Relaxed structures: WSTe

A second layer was laid on a sheet of WSTe, in different stackings. The atoms and the in-plane lattice relaxed, and the threefold axis kept the layers from sliding.

A sheet of WSTe, two layers, parallel, S over Te, relaxed in PBE+D3(BJ) (GPAW):
6
Lattice="3.3201 0 0 -1.6601 2.8753 0 0 0 23.5167" pbc="T T F"
S 0 0 6.509
W 0 1.917 8.001
Te 0 0 9.919
S 0 0 13.598
W 0 1.917 15.087
Te 0 0 17.004
